Computed properties of MnGeF4 (R-3m)

MnGeF4 was modelled from MnGeCl4 (C2/m) by replacing Cl by F.

r2SCAN+rVV10: meta-GGA DFT (our DFT code), gave the structure
HSE06: hybrid DFT (our DFT code), at the r2SCAN+rVV10 geometry
rVV10: plane-wave DFT (our DFT code), relaxed for itself

Computing times, on virtual CPUs of a shared AMD EPYC server
Method | k-points | One run
r2SCAN+rVV10 (our DFT code) | 9×9×5 | 60 s on 1 CPU
rVV10 (our DFT code) | 9×9×5 | 60 s on 1 CPU
r2SCAN-L (VASP) | 9×9×5 | not given
r2SCAN+rVV10 (our DFT code, second run) | 9×9×5 | 56 s on 1 CPU
HSE06 (our DFT code) | 5×5×3 | 46 s on 1 CPU
r2SCANh (our DFT code) | 5×5×3 | 37 s on 2 CPUs
PBEsol+DMFT (w2dynamics) | 10×10×10 | not given
One run is the wall time to compute the 6-atom cell from scratch, at fixed geometry with those k-points, plus any analysis of its bands, orbitals and charges, which differs between methods. DMFT's k-points and times are for primitive cells, which can have fewer atoms, and one run covers its bands and all the iterations of its loop.

The cell's proportions changed by 85% as it relaxed. A machine-learned potential finds that this structure, once disturbed, distorts and gains at least 79 meV per atom. The formation energy's elemental references include antiferromagnetic fcc Mn. Bulk MnGeF4 was computed with parallel spins. At its relaxed geometry under rVV10, the lower of two antiparallel starts ends within 15 meV per magnetic atom, so the true order is left open.

The crystal is trigonal (R-3m). Its primitive cell in extended XYZ format, in Å:
6
Lattice="3.2272 -1.8842 -0.4864 3.2272 1.8842 -0.4864 -1.2515 0 6.2933" pbc="T T T"
F 0.324 0 2.149
F 4.879 0 3.172
F 2.253 0 0.352
F 2.949 0 4.968
Mn 0 0 0
Ge 2.601 0 2.66

At 0 K, rVV10 finds a vibration that is very soft or unstable.

Band gap (eV): r2SCAN+rVV10 gives 3.40, HSE06 gives 5.15, rVV10 gives 2.40
Formation energy (eV/atom): r2SCAN+rVV10 gives −2.423, rVV10 gives −2.247
Spin moment per atom (μB): r2SCAN+rVV10 gives 0.83, HSE06 gives 0.83, rVV10 gives 0.83
Volume per atom (Å³): r2SCAN+rVV10 gives 12.37, rVV10 gives 12.91
Bulk modulus (GPa): r2SCAN+rVV10 gives 108, rVV10 gives 98
Harmonic-mean electron mass (m_e): r2SCAN+rVV10 gives 0.667, rVV10 gives 0.625

In r2SCAN+rVV10 the valence edge is mainly Mn d and F p; the conduction edge is mainly Ge p. Dynamical mean-field theory (PBEsol+DMFT in w2dynamics; U = 6.8 eV and J = 0.76 eV on Mn d; a static U of 12 eV on F p) describes the paramagnet at 600 K. Such results depend on U and J, and a gap is typically 0.6 eV off. The paramagnet is an insulator, whose states are 28% Mn d just below the gap and 0% just above. It has a gap of about 5.8 eV and unscreened d moments of up to 4.9 μB.